Relaxed structures: MnSn

Films of MnSn with (10-11) faces were cut to different thicknesses. Each has the bulk's composition, and bare surfaces. The in-plane lattice was held at the bulk's, and all atoms relaxed.

The (10-11) surface of MnSn (P6/mmm), 4.2 Å film, spin-polarized, relaxed in r2SCAN:
8
Lattice="7.0392 0.0245 0 -2.0735 4.9647 0 0 0 16.1776" pbc="T T F"
Mn 1.948 3.729 6.527
Sn 4.399 4.753 6.746
Sn 3.371 1.408 6.965
Mn 0.773 1.78 8.089
Mn -0.264 4.263 8.089
Sn 5.213 2.177 9.212
Sn 2.112 3.797 9.431
Mn 4.563 4.821 9.65

The (10-11) surface of MnSn (P6/mmm), 4.2 Å film, spin-polarized, relaxed in PBEsol:
8
Lattice="6.8947 0 0 -2.0481 4.9038 0 0 0 16.1776" pbc="T T F"
Mn 1.796 3.63 6.663
Sn 4.272 4.664 6.802
Sn 3.182 1.329 7.037
Mn 0.751 1.753 8.089
Mn -0.273 4.205 8.089
Sn 5.213 2.177 9.14
Sn 2.075 3.746 9.375
Mn 4.552 4.781 9.514

The (10-11) surface of MnSn (P6/mmm), 7.4 Å film, spin-polarized, relaxed in r2SCAN:
14
Lattice="7.0392 0.0245 0 -2.0735 4.9647 0 0 0 19.3552" pbc="T T F"
Sn 2.525 1.055 5.965
Mn 1.88 3.7 6.216
Sn 4.309 4.715 6.816
Mn 0.769 1.79 7.924
Mn -0.26 4.253 7.924
Sn 2.223 3.844 9.113
Sn 5.723 2.39 9.678
Mn 4.686 4.872 9.678
Sn 2.183 0.912 10.242
Mn 4.667 0.503 11.432
Mn 3.638 2.966 11.432
Sn 0.098 0.041 12.54
Mn 2.527 1.055 13.139
Sn 1.881 3.701 13.39

The (10-11) surface of MnSn (P6/mmm), 7.4 Å film, spin-polarized, relaxed in PBEsol:
14
Lattice="6.8947 0 0 -2.0481 4.9038 0 0 0 19.3552" pbc="T T F"
Sn 2.65 1.107 6.4
Mn 1.756 3.613 6.507
Sn 4.198 4.633 6.998
Mn 0.725 1.769 8.07
Mn -0.28 4.176 8.07
Sn 2.162 3.783 9.19
Sn 5.597 2.338 9.678
Mn 4.573 4.79 9.678
Sn 2.137 0.893 10.165
Mn 4.58 0.5 11.286
Mn 3.575 2.906 11.286
Sn 0.101 0.042 12.357
Mn 2.544 1.062 12.848
Sn 1.65 3.569 12.955

The (10-11) surface of MnSn (P6/mmm), 10.6 Å film, spin-polarized, relaxed in r2SCAN:
20
Lattice="7.0392 0.0245 0 -2.0735 4.9647 0 0 0 22.5328" pbc="T T F"
Sn 2.53 1.057 5.936
Mn 1.855 3.69 6.202
Sn 4.29 4.707 6.776
Mn 0.745 1.783 7.883
Mn -0.282 4.241 7.883
Sn 2.23 3.847 9.053
Sn 5.685 2.374 9.599
Mn 4.671 4.866 9.608
Sn 2.209 0.923 10.157
Mn 4.671 0.493 11.266
Mn 3.634 2.975 11.266
Sn 0.093 0.039 12.376
Mn 2.597 1.085 12.924
Sn 1.583 3.577 12.934
Sn 5.038 2.104 13.48
Mn 0.51 1.685 14.65
Mn -0.516 4.143 14.65
Sn 2.978 1.244 15.757
Mn 5.413 2.261 16.331
Sn 4.738 4.894 16.597

The (10-11) surface of MnSn (P6/mmm), 10.6 Å film, spin-polarized, relaxed in PBEsol:
20
Lattice="6.8947 0 0 -2.0481 4.9038 0 0 0 22.5328" pbc="T T F"
Sn 2.673 1.116 6.424
Mn 1.762 3.616 6.526
Sn 4.205 4.636 6.984
Mn 0.728 1.761 8.084
Mn -0.284 4.183 8.084
Sn 2.153 3.779 9.185
Sn 5.546 2.316 9.629
Mn 4.575 4.79 9.662
Sn 2.152 0.899 10.203
Mn 4.573 0.47 11.266
Mn 3.549 2.922 11.266
Sn 0.1 0.042 12.33
Mn 2.524 1.054 12.871
Sn 1.552 3.528 12.904
Sn 4.946 2.066 13.348
Mn 0.487 1.661 14.448
Mn -0.524 4.083 14.448
Sn 2.893 1.208 15.549
Mn 5.336 2.229 16.006
Sn 4.425 4.728 16.109
